Hexagonal Mg4FeAlO7 from first principles

The starting structure is that of Zn4InGaO7 (P63/mmc), with In replaced by Fe, Ga replaced by Al, and Zn replaced by Mg.

VASP relaxed the atoms and the lattice in PBE+U, with PBE PAW potentials (O, Mg, Al, Fe_pv), a 520 eV cutoff, Gaussian smearing of 0.05 eV, U = 5.3 eV on Fe d and 8×8×1 k-points along the computed cell's own vectors. r2SCAN was run once at that geometry, with no U, from the same starting spins. The spins are collinear and spin–orbit coupling is left out, so no moment has an orbital part. An atom's moment is the part within a sphere round it, so the atoms' moments needn't add up to the cell's. In a test, such moments on V to Ni lay typically 0.2 to 0.4 μB from measured ordered moments. In a test, a search of spin orders like the one below ended with antiparallel spins for three in four known antiferromagnets, and with parallel ones for seven in eight ferromagnets.

Computing times, on virtual CPUs of a shared server
Method | k-points | Work | Runs | Total CPU time
PBE+U (VASP) | 8×8×1 | 1 cell of 26 atoms, relaxed | 3 | 24 min
r2SCAN (VASP) | 8×8×1 | 1 cell of 26 atoms, fixed geometry | 1 | 26 min
A total includes any relaxation, mostly from another method's geometry, and further runs for band edges, spin states, other properties or references, whose cells and meshes can differ.

The PBE+U formation energy is against the pure elements, each relaxed by the same method but with no U on Fe. It includes the fitted corrections of Wang et al. (2021) that the Materials Project uses: −0.687 eV for each O and −2.256 eV for each Fe. In a test on known compounds, such values lay typically 0.05 eV per atom from measured enthalpies, and over 0.18 in one case of ten. It doesn't show whether the crystal is stable against other compounds.

The crystal is hexagonal, P63/mmc (No. 194), with a = 3.237 Å, c = 32.408 Å. These and the sites are of the conventional cell, and the computed one has 26 atoms.

Element | Site | Position | Spin moment in PBE+U (μB) | Spin moment in r2SCAN (μB)
O | 4f | 2/3, 1/3, 0.0307 | 0.25 | 0.32
O | 4e | 0, 0, 0.1122 | 0.00 | 0.00
O | 4f | 2/3, 1/3, 0.1919 | 0.00 | 0.00
O | 2b | 0, 0, 1/4 | 0.00 | 0.00
Mg | 4f | 2/3, 1/3, 0.0919 | 0.00 | 0.00
Mg | 4e | 0, 0, 0.1734 | 0.00 | 0.00
Al | 2d | 2/3, 1/3, 1/4 | 0.00 | 0.00
Fe | 2a | 0, 0, 0 | 4.33 | 4.18

Property | Method and value
Net spin moment of the 26-atom cell | PBE+U gives 10.00 μB, r2SCAN gives 10.01 μB
Formation energy | PBE+U gives −2.824 eV/atom
Volume | PBE+U gives 11.31 Å³ per atom

In PBE+U the state given has parallel spins, and a gap at the computed k-points. Its spins started with sizes of 5 μB on Fe. The crystal was first relaxed from a start with parallel spins, and one other pattern of signs was then tried at that geometry. The first state is the one given. The other had antiparallel spins that cancel, and lay within 1 meV per atom of Fe of it, above or below. So small a difference leaves the true order open. The relaxation kept the symmetry of the atoms and their starting spins. Any distortions of under 0.02 Å were then averaged out.